Relaxed structures: LiSc2BiO6

One point defect at a time was put into LiSc2BiO6: Sc vacancy (site 2 of 2); Bi vacancy; Cu interstitial. The perfect cell has 40 atoms. Its lattice was held, and the atoms relaxed.

A neutral Sc vacancy (site 2 of 2) in LiSc2BiO6 (R3), 40-atom cell, spin-polarized, relaxed in HSE06:
{"group": "R3", "cell": {"a": 10.721, "c": 14.564}, "sites": [["Bi", "3a", 0, 0, 0.5209], ["Bi", "9b", 0.1709, 0.8249, 0.8464], ["Li", "3a", 0, 0, 0.0572], ["Li", "9b", 0.1701, 0.8248, 0.3267], ["O", "9b", 0.0011, 0.343, 0.1227], ["O", "9b", 0.0137, 0.8374, 0.4555], ["O", "9b", 0.0139, 0.1521, 0.6188], ["O", "9b", 0.0215, 0.6881, 0.9453], ["O", "9b", 0.0229, 0.217, 0.9508], ["O", "9b", 0.1478, 0.4684, 0.9534], ["O", "9b", 0.1626, 0.1616, 0.1079], ["O", "9b", 0.1669, 0.6748, 0.4586], ["Sc", "3a", 0, 0, 0.7255], ["Sc", "9b", 0.1669, 0.8323, 0.5528], ["Sc", "9b", 0.167, 0.8282, 0.0566]]}

A neutral Sc vacancy (site 2 of 2) in LiSc2BiO6 (R3), 40-atom cell, spin-polarized, relaxed in PBEsol:
{"group": "R3", "cell": {"a": 10.729, "c": 14.475}, "sites": [["Bi", "3a", 0, 0, 0.5212], ["Bi", "9b", 0.1743, 0.824, 0.8448], ["Li", "3a", 0, 0, 0.0486], ["Li", "9b", 0.1719, 0.3445, 0.3315], ["O", "9b", 0.0023, 0.3485, 0.1209], ["O", "9b", 0.003, 0.8423, 0.105], ["O", "9b", 0.0162, 0.1539, 0.6211], ["O", "9b", 0.017, 0.8375, 0.4541], ["O", "9b", 0.0205, 0.2133, 0.9523], ["O", "9b", 0.0218, 0.6869, 0.946], ["O", "9b", 0.1433, 0.4635, 0.9533], ["O", "9b", 0.1671, 0.6757, 0.4587], ["Sc", "3a", 0, 0, 0.7271], ["Sc", "9b", 0.1646, 0.83, 0.5539], ["Sc", "9b", 0.1687, 0.8265, 0.0564]]}

A neutral Sc vacancy (site 2 of 2) in LiSc2BiO6 (R3), 40-atom cell, spin-polarized, relaxed in r2SCAN:
{"group": "R3", "cell": {"a": 10.747, "c": 14.534}, "sites": [["Bi", "3a", 0, 0, 0.5207], ["Bi", "9b", 0.1723, 0.8244, 0.8455], ["Li", "3a", 0, 0, 0.05], ["Li", "9b", 0.1706, 0.826, 0.3314], ["O", "9b", 0.0008, 0.8404, 0.1065], ["O", "9b", 0.0015, 0.3457, 0.1215], ["O", "9b", 0.014, 0.1529, 0.6198], ["O", "9b", 0.0156, 0.8374, 0.4544], ["O", "9b", 0.0215, 0.6871, 0.9458], ["O", "9b", 0.0221, 0.2141, 0.9512], ["O", "9b", 0.1461, 0.4674, 0.9533], ["O", "9b", 0.1667, 0.6758, 0.458], ["Sc", "3a", 0, 0, 0.7262], ["Sc", "9b", 0.166, 0.8313, 0.5538], ["Sc", "9b", 0.1674, 0.8276, 0.0566]]}

A neutral Bi vacancy in LiSc2BiO6 (R3), 40-atom cell, spin-polarized, relaxed in HSE06:
{"group": "R3", "cell": {"a": 10.721, "c": 14.564}, "sites": [["Bi", "9b", 0.0017, 0.5048, 0.5192], ["Li", "3a", 0, 0, 0.9833], ["Li", "9b", 0.0105, 0.5162, 0.9972], ["O", "9b", 0.0009, 0.8454, 0.1256], ["O", "9b", 0.0071, 0.3347, 0.4579], ["O", "9b", 0.0106, 0.6941, 0.9513], ["O", "9b", 0.0127, 0.1897, 0.9496], ["O", "9b", 0.0218, 0.8091, 0.4458], ["O", "9b", 0.1498, 0.0006, 0.6259], ["O", "9b", 0.1663, 0.6803, 0.4558], ["O", "9b", 0.1783, 0.4818, 0.9535], ["Sc", "3a", 0, 0, 0.2247], ["Sc", "3a", 0, 0, 0.7173], ["Sc", "9b", 0.0102, 0.4997, 0.721], ["Sc", "9b", 0.0113, 0.5018, 0.2212]]}

A neutral Bi vacancy in LiSc2BiO6 (R3), 40-atom cell, spin-polarized, relaxed in PBEsol:
{"group": "R3", "cell": {"a": 10.729, "c": 14.475}, "sites": [["Bi", "9b", 0.0015, 0.5044, 0.5177], ["Li", "3a", 0, 0, 0.9928], ["Li", "9b", 0.0106, 0.5099, 0.0015], ["O", "9b", 0.0005, 0.8493, 0.1231], ["O", "9b", 0.0024, 0.3419, 0.123], ["O", "9b", 0.0092, 0.6936, 0.9512], ["O", "9b", 0.0137, 0.1892, 0.949], ["O", "9b", 0.0279, 0.799, 0.4451], ["O", "9b", 0.1568, 0.0023, 0.6274], ["O", "9b", 0.1699, 0.6845, 0.4532], ["O", "9b", 0.1804, 0.4833, 0.9551], ["Sc", "3a", 0, 0, 0.2259], ["Sc", "3a", 0, 0, 0.7064], ["Sc", "9b", 0.0059, 0.5037, 0.7221], ["Sc", "9b", 0.0154, 0.5025, 0.2221]]}

A neutral Bi vacancy in LiSc2BiO6 (R3), 40-atom cell, spin-polarized, relaxed in r2SCAN:
{"group": "R3", "cell": {"a": 10.747, "c": 14.534}, "sites": [["Bi", "9b", 0.0016, 0.5045, 0.5183], ["Li", "3a", 0, 0, 0.9912], ["Li", "9b", 0.0101, 0.5144, 0.9999], ["O", "9b", 0.0011, 0.8473, 0.1239], ["O", "9b", 0.0088, 0.3345, 0.456], ["O", "9b", 0.0105, 0.6933, 0.9514], ["O", "9b", 0.0127, 0.1893, 0.9495], ["O", "9b", 0.0228, 0.808, 0.4461], ["O", "9b", 0.152, 0.0015, 0.6261], ["O", "9b", 0.167, 0.6825, 0.4539], ["O", "9b", 0.1779, 0.4827, 0.9537], ["Sc", "3a", 0, 0, 0.2253], ["Sc", "3a", 0, 0, 0.7151], ["Sc", "9b", 0.008, 0.4998, 0.7214], ["Sc", "9b", 0.012, 0.5025, 0.2215]]}

A neutral Cu interstitial in LiSc2BiO6 (R3), 40-atom cell, spin-polarized, relaxed in HSE06:
41
Lattice="5.3603 -3.0948 4.8548 0 6.1895 4.8548 -5.3603 -3.0948 4.8548" pbc="T T T"
Li -0.062 -0.018 0.674
Bi -2.735 -1.596 2.665
Bi 2.593 -1.579 2.736
Bi -0.058 3.053 2.696
Sc -0.087 -0.023 3.395
O 1.04 -1.464 4.241
O -1.934 -0.307 4.203
O 0.645 1.711 4.204
Li 2.591 1.477 4.811
Sc -2.754 -1.695 5.668
Sc 2.675 -1.56 5.702
Sc -0.117 3.121 5.685
O -1.054 -2.101 6.555
O -3.599 0.004 6.631
O 2.158 0.151 6.563
O -1.249 1.77 6.552
O -3.83 -3.151 6.704
O 1.647 -3.114 6.678
O 4.508 -1.727 6.69
O 1.741 3.018 6.65
O -0.864 4.79 6.688
Bi -0.049 -0.062 7.151
Sc -0.072 -3.086 8.043
Sc -2.656 1.472 8.007
Sc 2.544 1.486 8.054
O 0.942 -4.777 8.93
O 0.686 -1.475 8.915
O -1.679 0.007 8.898
O 0.745 1.332 8.863
O -4.594 1.452 8.928
O -2.059 3.195 8.948
O -1.872 -3.391 8.994
O 3.761 0.096 8.973
O 3.319 3.191 9.026
Li 2.629 -1.548 9.732
Li -0.099 3.127 9.656
Sc -0.053 -0.029 10.139
O 1.714 -0.057 11.412
O -0.882 -1.403 11.622
O -0.845 1.327 11.652
Cu -0.054 -0.071 12.879

A neutral Cu interstitial in LiSc2BiO6 (R3), 40-atom cell, spin-polarized, relaxed in PBEsol:
41
Lattice="5.3645 -3.0972 4.8249 0 6.1944 4.8249 -5.3645 -3.0972 4.8249" pbc="T T T"
Li -0.083 -0.022 0.631
Bi -2.734 -1.605 2.623
Bi 2.598 -1.57 2.7
Bi -0.069 3.051 2.654
Sc -0.089 -0.022 3.383
O 1.033 -1.458 4.235
O -1.932 -0.304 4.191
O 0.649 1.706 4.191
Li -0.086 -3.079 4.808
Li 2.597 1.494 4.828
Sc -2.759 -1.692 5.631
Sc -0.111 3.115 5.649
Sc 2.667 -1.564 5.669
O -1.055 -2.112 6.521
O 2.171 0.165 6.524
O -1.253 1.763 6.509
O 1.612 -3.108 6.609
O 4.488 -1.768 6.646
O -3.58 0.022 6.557
O 1.753 2.99 6.58
O -0.826 4.789 6.643
O -3.861 -3.118 6.657
Bi -0.046 -0.071 7.077
Sc -0.068 -3.088 8.019
Sc -2.659 1.467 7.968
Sc 2.545 1.496 8.031
O -1.683 -0.003 8.841
O 0.738 1.353 8.809
O 0.933 -4.788 8.88
O 0.702 -1.477 8.862
O 3.748 0.101 8.944
O -4.6 1.464 8.873
O -2.062 3.179 8.915
O -1.86 -3.38 8.969
O 3.326 3.194 8.988
Li 2.622 -1.543 9.707
Sc -0.045 -0.024 10.063
O 1.726 -0.099 11.304
O -0.917 -1.37 11.54
O -0.801 1.343 11.568
Cu -0.044 -0.074 12.769

A neutral Cu interstitial in LiSc2BiO6 (R3), 40-atom cell, spin-polarized, relaxed in r2SCAN:
41
Lattice="5.3737 -3.1025 4.8447 0 6.205 4.8447 -5.3737 -3.1025 4.8447" pbc="T T T"
Li -0.072 -0.019 0.648
Bi -2.74 -1.605 2.643
Bi 2.602 -1.577 2.718
Bi -0.064 3.059 2.674
Sc -0.088 -0.022 3.391
O 1.036 -1.469 4.24
O -1.939 -0.302 4.199
O 0.654 1.712 4.2
Li -0.091 -3.082 4.822
Li 2.601 1.492 4.84
Sc -2.764 -1.696 5.655
Sc 2.675 -1.567 5.692
Sc -0.112 3.126 5.673
O -1.057 -2.111 6.545
O 2.166 0.16 6.55
O -1.251 1.769 6.537
O 1.628 -3.119 6.645
O -3.596 0.018 6.596
O 1.754 3.008 6.618
O -3.855 -3.142 6.683
O 4.509 -1.752 6.67
O -0.848 4.801 6.667
Bi -0.048 -0.066 7.112
Sc -0.069 -3.092 8.044
Sc -2.662 1.472 8
Sc 2.548 1.494 8.055
O 0.739 1.351 8.845
O 0.937 -4.797 8.916
O 0.703 -1.479 8.899
O -1.688 -0.004 8.881
O -4.609 1.465 8.911
O -2.06 3.193 8.941
O -1.872 -3.389 8.992
O 3.76 0.094 8.967
O 3.334 3.199 9.017
Li 2.629 -1.547 9.741
Sc -0.049 -0.027 10.111
O 1.727 -0.081 11.365
O -0.904 -1.388 11.591
O -0.822 1.339 11.621
Cu -0.051 -0.073 12.836
